Relaxed structures: BaAlP2O8

One point defect at a time was put into BaAlP2O8: O vacancy (4-fold site); P vacancy; H interstitial. The perfect cell has 36 atoms. Its lattice was held, and the atoms relaxed.

A neutral O vacancy (4-fold site) in BaAlP2O8 (P-3m1), 36-atom cell, relaxed in r2SCAN:
{"group": "R3", "cell": {"a": 8.779, "c": 21.871}, "sites": [["Al", "9b", 0.0009, 0.6539, 0.1687], ["Ba", "9b", 0.0025, 0.6367, 0.9993], ["O", "3a", 0, 0, 0.359], ["O", "3a", 0, 0, 0.6899], ["O", "9b", 0.0212, 0.3357, 0.9751], ["O", "9b", 0.0282, 0.8487, 0.7811], ["O", "9b", 0.0388, 0.8565, 0.4501], ["O", "9b", 0.0501, 0.8626, 0.1113], ["O", "9b", 0.1809, 0.3689, 0.2191], ["O", "9b", 0.1818, 0.3751, 0.5538], ["O", "9b", 0.1868, 0.3793, 0.8781], ["P", "3a", 0, 0, 0.1161], ["P", "3a", 0, 0, 0.4291], ["P", "3a", 0, 0, 0.7602], ["P", "9b", 0.0077, 0.3357, 0.9051]]}

A neutral O vacancy (4-fold site) in BaAlP2O8 (P-3m1), 36-atom cell, relaxed in PBEsol:
{"group": "R3", "cell": {"a": 8.785, "c": 21.702}, "sites": [["Al", "9b", 0.0009, 0.6543, 0.1686], ["Ba", "9b", 0.0037, 0.6346, 0.9992], ["O", "3a", 0, 0, 0.3572], ["O", "3a", 0, 0, 0.6878], ["O", "9b", 0.0231, 0.3377, 0.9766], ["O", "9b", 0.0273, 0.8474, 0.78], ["O", "9b", 0.0398, 0.8564, 0.4493], ["O", "9b", 0.0508, 0.8622, 0.1111], ["O", "9b", 0.1823, 0.3699, 0.2197], ["O", "9b", 0.1829, 0.3753, 0.5548], ["O", "9b", 0.1873, 0.3803, 0.8781], ["P", "3a", 0, 0, 0.1166], ["P", "3a", 0, 0, 0.4282], ["P", "3a", 0, 0, 0.759], ["P", "9b", 0.0076, 0.3358, 0.9059]]}

A neutral P vacancy in BaAlP2O8 (P-3m1), 36-atom cell, relaxed in r2SCAN:
{"group": "R3", "cell": {"a": 8.779, "c": 21.871}, "sites": [["Al", "9b", 0.0013, 0.636, 0.1752], ["Ba", "9b", 0.003, 0.6625, 0.0004], ["O", "3a", 0, 0, 0.3618], ["O", "3a", 0, 0, 0.6913], ["O", "3a", 0, 0, 0.9829], ["O", "9b", 0.0025, 0.0952, 0.1062], ["O", "9b", 0.0153, 0.5044, 0.5447], ["O", "9b", 0.0294, 0.5012, 0.2275], ["O", "9b", 0.0313, 0.5209, 0.885], ["O", "9b", 0.0363, 0.3583, 0.9775], ["O", "9b", 0.1745, 0.6847, 0.4492], ["O", "9b", 0.1799, 0.1527, 0.4531], ["P", "3a", 0, 0, 0.4311], ["P", "3a", 0, 0, 0.7608], ["P", "9b", 0.0172, 0.3493, 0.9079]]}

A neutral H interstitial in BaAlP2O8 (P-3m1), 36-atom cell, relaxed in r2SCAN:
{"group": "R3", "cell": {"a": 8.779, "c": 21.871}, "sites": [["Al", "9b", 0.0005, 0.3328, 0.8353], ["Ba", "9b", 0.0235, 0.3338, 0.6682], ["H", "3a", 0, 0, 0.3571], ["O", "3a", 0, 0, 0.3136], ["O", "3a", 0, 0, 0.6453], ["O", "3a", 0, 0, 0.9783], ["O", "9b", 0.0003, 0.5032, 0.4501], ["O", "9b", 0.0006, 0.501, 0.7842], ["O", "9b", 0.0014, 0.1657, 0.5535], ["O", "9b", 0.0029, 0.5024, 0.116], ["O", "9b", 0.0058, 0.6699, 0.0249], ["O", "9b", 0.1664, 0.003, 0.8865], ["O", "9b", 0.1668, 0.0017, 0.2235], ["P", "3a", 0, 0, 0.241], ["P", "3a", 0, 0, 0.5754], ["P", "3a", 0, 0, 0.9083], ["P", "9b", 0.0023, 0.6678, 0.0948]]}

A neutral H interstitial in BaAlP2O8 (P-3m1), 36-atom cell, relaxed in PBEsol:
{"group": "R3", "cell": {"a": 8.785, "c": 21.702}, "sites": [["Al", "9b", 0.0004, 0.3329, 0.8353], ["Ba", "9b", 0.0249, 0.334, 0.6681], ["H", "3a", 0, 0, 0.3598], ["O", "3a", 0, 0, 0.3154], ["O", "3a", 0, 0, 0.6471], ["O", "3a", 0, 0, 0.9802], ["O", "9b", 0.0022, 0.1668, 0.5542], ["O", "9b", 0.0024, 0.5012, 0.1149], ["O", "9b", 0.0039, 0.6699, 0.0229], ["O", "9b", 0.1645, 0.8307, 0.783], ["O", "9b", 0.1668, 0.3338, 0.1164], ["O", "9b", 0.1668, 0.4997, 0.8911], ["O", "9b", 0.1672, 0.0031, 0.8873], ["P", "3a", 0, 0, 0.2422], ["P", "3a", 0, 0, 0.5763], ["P", "3a", 0, 0, 0.9093], ["P", "9b", 0.002, 0.6677, 0.0936]]}
